Relaxed structures: MgB2I8

In MgB2I8, every Mg atom was replaced by Ca, Zn or Cd. Each began in the structure of MgB2I8, and the atoms and the lattice relaxed within its symmetry.

CdB2I8 (P-3m1), held on the lattice of MgB2I8, relaxed in PBE+D3(BJ) (VASP):
{"group": "P-3m1", "cell": {"a": 7.555, "c": 8.684}, "sites": [["B", "2d", "1/3", "2/3", 0.6891], ["Cd", "1a", 0, 0, 0], ["I", "2d", "1/3", "2/3", 0.4368], ["I", "6i", 0.1662, 0.3323, 0.7572]]}
